Relaxed structures: Ca2SiO4

In Ca2SiO4, every Ca atom was replaced by Mg, Zn, Sr or Cd. Each began in the structure of Ca2SiO4, and the atoms and the lattice relaxed within its symmetry.

Ca2SiO4 (I4/mmm), relaxed in PBEsol (VASP):
{"group": "I4/mmm", "cell": {"a": 3.569, "c": 11.605}, "sites": [["Ca", "4e", 0, 0, 0.3536], ["O", "4c", 0, 0.5, 0], ["O", "4e", 0, 0, 0.1561], ["Si", "2a", 0, 0, 0]]}

Ca2SiO4 (I4/mmm), relaxed in WC (GPAW):
{"group": "I4/mmm", "cell": {"a": 3.579, "c": 11.608}, "sites": [["Ca", "4e", 0, 0, 0.3537], ["O", "4c", 0, 0.5, 0], ["O", "4e", 0, 0, 0.1564], ["Si", "2a", 0, 0, 0]]}

Ca2SiO4 (I4/mmm), relaxed in TM (VASP):
{"group": "I4/mmm", "cell": {"a": 3.576, "c": 11.696}, "sites": [["Ca", "4e", 0, 0, 0.3539], ["O", "4c", 0, 0.5, 0], ["O", "4e", 0, 0, 0.1554], ["Si", "2a", 0, 0, 0]]}

Mg2SiO4 (I4/mmm), unstable to distortion according to a learned potential, relaxed in PBEsol (VASP):
{"group": "I4/mmm", "cell": {"a": 3.468, "c": 10.665}, "sites": [["Mg", "4e", 0, 0, 0.3498], ["O", "4c", 0, 0.5, 0], ["O", "4e", 0, 0, 0.1672], ["Si", "2a", 0, 0, 0]]}

Mg2SiO4 (I4/mmm), unstable to distortion according to a learned potential, relaxed in r2SCAN (VASP):
{"group": "I4/mmm", "cell": {"a": 3.455, "c": 10.637}, "sites": [["Mg", "4e", 0, 0, 0.3498], ["O", "4c", 0, 0.5, 0], ["O", "4e", 0, 0, 0.1673], ["Si", "2a", 0, 0, 0]]}

Mg2SiO4 (I4/mmm), unstable to distortion according to a learned potential, relaxed in TM (VASP):
{"group": "I4/mmm", "cell": {"a": 3.461, "c": 10.688}, "sites": [["Mg", "4e", 0, 0, 0.3499], ["O", "4c", 0, 0.5, 0], ["O", "4e", 0, 0, 0.1672], ["Si", "2a", 0, 0, 0]]}

Zn2SiO4 (I4/mmm), unstable to distortion according to a learned potential, relaxed in PBEsol (VASP):
{"group": "I4/mmm", "cell": {"a": 3.49, "c": 10.633}, "sites": [["O", "4c", 0, 0.5, 0], ["O", "4e", 0, 0, 0.168], ["Si", "2a", 0, 0, 0], ["Zn", "4e", 0, 0, 0.3472]]}

Zn2SiO4 (I4/mmm), unstable to distortion according to a learned potential, relaxed in r2SCAN (VASP):
{"group": "I4/mmm", "cell": {"a": 3.48, "c": 10.648}, "sites": [["O", "4c", 0, 0.5, 0], ["O", "4e", 0, 0, 0.1675], ["Si", "2a", 0, 0, 0], ["Zn", "4e", 0, 0, 0.3471]]}

Zn2SiO4 (I4/mmm), unstable to distortion according to a learned potential, relaxed in TM (VASP):
{"group": "I4/mmm", "cell": {"a": 3.475, "c": 10.736}, "sites": [["O", "4c", 0, 0.5, 0], ["O", "4e", 0, 0, 0.1673], ["Si", "2a", 0, 0, 0], ["Zn", "4e", 0, 0, 0.3473]]}

Sr2SiO4 (I4/mmm), relaxed in PBEsol (VASP):
{"group": "I4/mmm", "cell": {"a": 3.7, "c": 12.198}, "sites": [["O", "4c", 0, 0.5, 0], ["O", "4e", 0, 0, 0.1478], ["Si", "2a", 0, 0, 0], ["Sr", "4e", 0, 0, 0.3551]]}

Sr2SiO4 (I4/mmm), relaxed in WC (GPAW):
{"group": "I4/mmm", "cell": {"a": 3.706, "c": 12.208}, "sites": [["O", "4c", 0, 0.5, 0], ["O", "4e", 0, 0, 0.148], ["Si", "2a", 0, 0, 0], ["Sr", "4e", 0, 0, 0.3552]]}

Sr2SiO4 (I4/mmm), relaxed in TM (VASP):
{"group": "I4/mmm", "cell": {"a": 3.713, "c": 12.264}, "sites": [["O", "4c", 0, 0.5, 0], ["O", "4e", 0, 0, 0.1473], ["Si", "2a", 0, 0, 0], ["Sr", "4e", 0, 0, 0.3552]]}

Sr2SiO4 (I4/mmm), relaxed in LDA (SIESTA):
{"group": "I4/mmm", "cell": {"a": 3.665, "c": 12.095}, "sites": [["O", "4c", 0, 0.5, 0], ["O", "4e", 0, 0, 0.1488], ["Si", "2a", 0, 0, 0], ["Sr", "4e", 0, 0, 0.3542]]}

Cd2SiO4 (I4/mmm), unstable to distortion according to a learned potential, relaxed in PBEsol (VASP):
{"group": "I4/mmm", "cell": {"a": 3.522, "c": 11.847}, "sites": [["Cd", "4e", 0, 0, 0.3473], ["O", "4c", 0, 0.5, 0], ["O", "4e", 0, 0, 0.1563], ["Si", "2a", 0, 0, 0]]}

Cd2SiO4 (I4/mmm), unstable to distortion according to a learned potential, relaxed in r2SCAN (VASP):
{"group": "I4/mmm", "cell": {"a": 3.521, "c": 11.867}, "sites": [["Cd", "4e", 0, 0, 0.3476], ["O", "4c", 0, 0.5, 0], ["O", "4e", 0, 0, 0.1557], ["Si", "2a", 0, 0, 0]]}

Cd2SiO4 (I4/mmm), unstable to distortion according to a learned potential, relaxed in TM (VASP):
{"group": "I4/mmm", "cell": {"a": 3.524, "c": 11.89}, "sites": [["Cd", "4e", 0, 0, 0.3478], ["O", "4c", 0, 0.5, 0], ["O", "4e", 0, 0, 0.1558], ["Si", "2a", 0, 0, 0]]}

Cd2SiO4 (I4/mmm), held on the lattice of Ca2SiO4, relaxed in PBEsol (VASP):
{"group": "I4/mmm", "cell": {"a": 3.569, "c": 11.605}, "sites": [["Cd", "4e", 0, 0, 0.3484], ["O", "4c", 0, 0.5, 0], ["O", "4e", 0, 0, 0.1568], ["Si", "2a", 0, 0, 0]]}

Cd2SiO4 (I4/mmm), held on the lattice of Ca2SiO4, relaxed in r2SCAN (VASP):
{"group": "I4/mmm", "cell": {"a": 3.57, "c": 11.679}, "sites": [["Cd", "4e", 0, 0, 0.3486], ["O", "4c", 0, 0.5, 0], ["O", "4e", 0, 0, 0.1559], ["Si", "2a", 0, 0, 0]]}

Cd2SiO4 (I4/mmm), held on the lattice of Ca2SiO4, relaxed in TM (VASP):
{"group": "I4/mmm", "cell": {"a": 3.576, "c": 11.695}, "sites": [["Cd", "4e", 0, 0, 0.349], ["O", "4c", 0, 0.5, 0], ["O", "4e", 0, 0, 0.156], ["Si", "2a", 0, 0, 0]]}
